Computed properties of YGaO3 (R3c)

This crystal was derived from GdGaO3 (R3c; itself made from Ga2O3 by substitution) by replacing Gd by Y.

Structure relaxed by PBE in a DFT program. Also run on that structure: the hybrid HSE06. Relaxed separately: the machine-learned potential MACE-MPA-0 and r2SCAN.

Computing times, on virtual CPUs of a shared Intel Xeon (Granite Rapids) server
Method | k-points | One run
PBE | 6×6×6 | 59 s on 1 CPU
r2SCAN | 6×6×6 | 31 s on 1 CPU
HSE06 | 3×3×3 | 53 s on 1 CPU
MACE-MPA-0 | n/a | under 1 s on 1 CPU
One run is the wall time to compute the 10-atom cell from scratch, at fixed geometry with those k-points, plus any analysis of its bands, orbitals and charges, which differs between methods.

The HSE06 k-mesh misses a band edge, which was reached by a step of 0.08 eV along the PBE bands.

The crystal is trigonal, R3c (No. 161, hexagonal axes), with a = 5.450 Å, c = 13.681 Å. Its sites are O 18b (0.3191, 0.0600, 0.2562); Ga 6a (0, 0, 0.3543); Y 6a (0, 0, 0.1272). Y has 6 O at 2.24 to 2.38 Å; Ga has 6 O at 1.97 to 2.09 Å.

Property | PBE | HSE06 | MACE-MPA-0 | r2SCAN
Band gap (eV) | 3.42 | 5.08 | n/a | 4.67
Formation energy (eV/atom) | −2.644 | n/a | −2.803 | −2.955
Volume per atom (Å³) | 11.73 | n/a | 11.76 | 11.19
Bulk modulus (GPa) | n/a | n/a | 122 | n/a
Highest TO phonon at Γ (cm⁻¹) | 629 | n/a | 642 | n/a

In PBE the gap is indirect; the valence edge is mainly O p; the conduction edge is mainly Ga s and O s.

At 0 K, PBE finds no imaginary vibration at the zone centre.